Computed properties of C12H10AgN12 (P-1)

C12H10AgN12 was built from C12H10CuN12 (P-1) by replacing Cu by Ag.

Method
We optimised the atoms and lattice with plane-wave r2SCAN+D3(BJ) in our DFT code, keeping the symmetry.

Computing times, on virtual CPUs of a shared AMD EPYC server
Method | k-points | One run
r2SCAN+D3(BJ) (our DFT code) | 5×5×4 | 1.9 min on 2 CPUs
r2SCAN+D3(BJ) (VASP) | 5×5×4 | not given
r2SCAN (our DFT code) | 5×5×4 | 4.1 min on 4 CPUs
mTASK (VASP) | 5×5×4 | not given
HSE06+D3(BJ) (our DFT code) | 5×5×4 | 3.5 min on 8 CPUs
One run is the wall time to compute the 35-atom cell from scratch, at fixed geometry with those k-points, plus any analysis of its bands, orbitals and charges, which differs between methods.

The formation energy's elemental references include diamond-cubic C. The density of states is a broadened average over interpolated bands, and can be 20% or more from the value at the Fermi level itself.

Structure
Triclinic, P-1 (No. 2), with a = 6.389 Å, b = 7.477 Å, c = 9.193 Å, α = 98.5°, β = 100.9°, γ = 112.0°
H 2i (0.500, 0.099, 0.178), 2i (0.937, 0.138, 0.317), 2i (0.176, 0.263, 0.587), 2i (0.209, 0.676, 0.315), 2i (0.445, 0.688, 0.242)
C 2i (0.432, 0.138, 0.271), 2i (0.118, 0.158, 0.348), 2i (0.484, 0.247, 0.526), 2i (0.249, 0.225, 0.496), 2i (0.835, 0.355, 0.093), 2i (0.747, 0.628, 0.123)
N 2i (0.208, 0.112, 0.234), 2i (0.573, 0.205, 0.410), 2i (0.376, 0.689, 0.332), 2i (0.828, 0.202, 0.037), 2i (0.149, 0.479, 0.830), 2i (0.333, 0.258, 0.901)
Ag 1a (0, 0, 0)

Properties
Formation energy (eV/atom): r2SCAN+D3(BJ) gives 0.082
Volume per atom (Å³): r2SCAN+D3(BJ) gives 11.09
Density of states within 0.4 eV of E_F (states/eV per atom): r2SCAN+D3(BJ) gives 0.08

It has no band gap in r2SCAN+D3(BJ), and the states at the Fermi level are mainly Ag d and N p. It has none in HSE06+D3(BJ) either.

Stability
In r2SCAN+D3(BJ) it is unstable against its elements.